Relaxed structures: Ta16CaPd15

A second Ca atom was put on Pd sites at different distances from the first, in Ca-doped TaPd. All runs used one cell of 32 atoms, in which the atoms and the lattice relaxed.

Ta16CaPd15 (I4mm), relaxed in r2SCAN:
{"group": "I4mm", "cell": {"a": 9.322, "c": 12.31}, "sites": [["Ca", "2a", 0, 0, 0.4228], ["Pd", "2a", 0, 0, 0.9373], ["Pd", "4b", 0, 0.5, 0.4407], ["Pd", "8c", 0.2476, 0.2476, 0.4425], ["Pd", "8d", 0, 0.2512, 0.8104], ["Pd", "8d", 0, 0.2561, 0.3074], ["Ta", "2a", 0, 0, 0.1802], ["Ta", "2a", 0, 0, 0.6957], ["Ta", "4b", 0, 0.5, 0.1957], ["Ta", "8c", 0.248, 0.248, 0.1993], ["Ta", "8d", 0, 0.2498, 0.05], ["Ta", "8d", 0, 0.2598, 0.5632]]}

Ta16CaPd15 (I4mm), relaxed in PBEsol:
{"group": "I4mm", "cell": {"a": 9.299, "c": 12.143}, "sites": [["Ca", "2a", 0, 0, 0.4235], ["Pd", "2a", 0, 0, 0.9371], ["Pd", "4b", 0, 0.5, 0.4402], ["Pd", "8c", 0.2476, 0.2476, 0.442], ["Pd", "8d", 0, 0.2512, 0.811], ["Pd", "8d", 0, 0.2561, 0.3078], ["Ta", "2a", 0, 0, 0.1805], ["Ta", "2a", 0, 0, 0.6958], ["Ta", "4b", 0, 0.5, 0.1957], ["Ta", "8c", 0.2481, 0.2481, 0.1991], ["Ta", "8d", 0, 0.2499, 0.0503], ["Ta", "8d", 0, 0.2589, 0.5627]]}

Ta8CaPd7 (Cm), close pair, relaxed in r2SCAN:
{"group": "Cm", "cell": {"a": 15.61, "b": 9.37, "c": 9.29, "beta": 126.48}, "sites": [["Ca", "2a", 0.3238, 0.5, 0.8415], ["Ca", "2a", 0.4261, 0.5, 0.6579], ["Pd", "2a", 0.3033, 0.5, 0.2909], ["Pd", "2a", 0.3115, 0, 0.8112], ["Pd", "2a", 0.3135, 0, 0.3136], ["Pd", "2a", 0.4365, 0, 0.1863], ["Pd", "2a", 0.4386, 0, 0.6887], ["Pd", "2a", 0.4467, 0.5, 0.2087], ["Pd", "4b", 0.3062, 0.2471, 0.561], ["Pd", "4b", 0.3087, 0.2519, 0.0577], ["Pd", "4b", 0.4413, 0.2519, 0.4424], ["Pd", "4b", 0.4438, 0.2471, 0.9393], ["Ta", "2a", 0.0479, 0.5, 0.0502], ["Ta", "2a", 0.0516, 0.5, 0.5505], ["Ta", "2a", 0.0729, 0, 0.5574], ["Ta", "2a", 0.0741, 0, 0.0853], ["Ta", "2a", 0.1758, 0.5, 0.4144], ["Ta", "2a", 0.1772, 0.5, 0.9425], ["Ta", "2a", 0.1984, 0, 0.9495], ["Ta", "2a", 0.202, 0, 0.4498], ["Ta", "4b", 0.0492, 0.2497, 0.2967], ["Ta", "4b", 0.0617, 0.256, 0.8151], ["Ta", "4b", 0.1883, 0.244, 0.6852], ["Ta", "4b", 0.2008, 0.2503, 0.2035]]}

Ta8CaPd7 (Cm), close pair, relaxed in PBEsol:
{"group": "Cm", "cell": {"a": 15.437, "b": 9.34, "c": 9.273, "beta": 126.86}, "sites": [["Ca", "2a", 0.3234, 0, 0.3381], ["Ca", "2a", 0.4267, 0, 0.1623], ["Pd", "2a", 0.3043, 0, 0.7935], ["Pd", "2a", 0.3117, 0.5, 0.3114], ["Pd", "2a", 0.3142, 0.5, 0.8149], ["Pd", "2a", 0.4358, 0.5, 0.6852], ["Pd", "2a", 0.4383, 0.5, 0.1887], ["Pd", "2a", 0.4457, 0, 0.7068], ["Pd", "4b", 0.3065, 0.2531, 0.0608], ["Pd", "4b", 0.3094, 0.2475, 0.558], ["Pd", "4b", 0.4406, 0.2475, 0.9419], ["Pd", "4b", 0.4435, 0.2532, 0.439], ["Ta", "2a", 0.049, 0, 0.5504], ["Ta", "2a", 0.0517, 0, 0.0503], ["Ta", "2a", 0.0707, 0.5, 0.0581], ["Ta", "2a", 0.0736, 0.5, 0.5845], ["Ta", "2a", 0.1764, 0, 0.9157], ["Ta", "2a", 0.1793, 0, 0.442], ["Ta", "2a", 0.1983, 0.5, 0.4497], ["Ta", "2a", 0.201, 0.5, 0.9497], ["Ta", "4b", 0.0492, 0.2502, 0.7967], ["Ta", "4b", 0.0615, 0.2443, 0.3145], ["Ta", "4b", 0.1886, 0.2557, 0.1853], ["Ta", "4b", 0.2008, 0.2498, 0.7032]]}

Ta8CaPd7 (Cm), middle pair, relaxed in r2SCAN:
{"group": "Cm", "cell": {"a": 12.487, "b": 13.722, "c": 8.929, "beta": 134.36}, "sites": [["Ca", "2a", 0.183, 0.5, 0.759], ["Ca", "2a", 0.4241, 0, 0.2411], ["Pd", "2a", 0.1894, 0, 0.7505], ["Pd", "2a", 0.4389, 0.5, 0.2494], ["Pd", "4b", 0.1768, 0.1267, 0.9882], ["Pd", "4b", 0.1886, 0.3733, 0.012], ["Pd", "4b", 0.1903, 0.2536, 0.7497], ["Pd", "4b", 0.4298, 0.1227, 0.4999], ["Pd", "4b", 0.4368, 0.374, 0.4999], ["Pd", "4b", 0.4406, 0.2464, 0.2503], ["Ta", "2a", 0.1803, 0, 0.2521], ["Ta", "2a", 0.1938, 0.5, 0.2491], ["Ta", "2a", 0.4282, 0, 0.7478], ["Ta", "2a", 0.4448, 0.5, 0.7509], ["Ta", "4b", 0.1718, 0.1251, 0.5], ["Ta", "4b", 0.1986, 0.3599, 0.5002], ["Ta", "4b", 0.2006, 0.2464, 0.2494], ["Ta", "4b", 0.4314, 0.1326, 0.9895], ["Ta", "4b", 0.4418, 0.3674, 0.0103], ["Ta", "4b", 0.4514, 0.2463, 0.7506]]}

Ta8CaPd7 (Cm), middle pair, relaxed in PBEsol:
{"group": "Cm", "cell": {"a": 12.299, "b": 13.769, "c": 8.823, "beta": 134.19}, "sites": [["Ca", "2a", 0.183, 0.5, 0.758], ["Ca", "2a", 0.4251, 0, 0.242], ["Pd", "2a", 0.1892, 0, 0.7508], ["Pd", "2a", 0.4384, 0.5, 0.2492], ["Pd", "4b", 0.1777, 0.1271, 0.9883], ["Pd", "4b", 0.1889, 0.2539, 0.7484], ["Pd", "4b", 0.1894, 0.3729, 0.0118], ["Pd", "4b", 0.43, 0.1223, 0.4999], ["Pd", "4b", 0.4375, 0.3742, 0.5], ["Pd", "4b", 0.4406, 0.2461, 0.2516], ["Ta", "2a", 0.1796, 0, 0.251], ["Ta", "2a", 0.1945, 0.5, 0.2487], ["Ta", "2a", 0.4286, 0, 0.749], ["Ta", "2a", 0.4459, 0.5, 0.7514], ["Ta", "4b", 0.1722, 0.1252, 0.5], ["Ta", "4b", 0.1979, 0.3613, 0.5001], ["Ta", "4b", 0.2007, 0.2464, 0.2498], ["Ta", "4b", 0.4319, 0.1325, 0.9918], ["Ta", "4b", 0.44, 0.3674, 0.0081], ["Ta", "4b", 0.4509, 0.2464, 0.7502]]}

Ta8CaPd7 (Amm2), far pair, relaxed in r2SCAN:
{"group": "Amm2", "cell": {"a": 4.659, "b": 9.348, "c": 12.545}, "sites": [["Ca", "2a", 0, 0, 0.1703], ["Pd", "2a", 0, 0, 0.69], ["Pd", "2b", 0.5, 0, 0.049], ["Pd", "2b", 0.5, 0, 0.5633], ["Pd", "4d", 0, 0.2418, 0.5593], ["Pd", "4e", 0.5, 0.2428, 0.1956], ["Ta", "2a", 0, 0, 0.4426], ["Ta", "2a", 0, 0, 0.9257], ["Ta", "2b", 0.5, 0, 0.3204], ["Ta", "2b", 0.5, 0, 0.7972], ["Ta", "4d", 0, 0.2441, 0.8132], ["Ta", "4e", 0.5, 0.2492, 0.9526]]}

Ta8CaPd7 (Amm2), far pair, relaxed in PBEsol:
{"group": "Amm2", "cell": {"a": 4.644, "b": 9.325, "c": 12.359}, "sites": [["Ca", "2a", 0, 0, 0.1715], ["Pd", "2a", 0, 0, 0.6891], ["Pd", "2b", 0.5, 0, 0.0495], ["Pd", "2b", 0.5, 0, 0.5641], ["Pd", "4d", 0, 0.2425, 0.5599], ["Pd", "4e", 0.5, 0.243, 0.1948], ["Ta", "2a", 0, 0, 0.4434], ["Ta", "2a", 0, 0, 0.9263], ["Ta", "2b", 0.5, 0, 0.3201], ["Ta", "2b", 0.5, 0, 0.7973], ["Ta", "4d", 0, 0.2444, 0.8127], ["Ta", "4e", 0.5, 0.2494, 0.952]]}
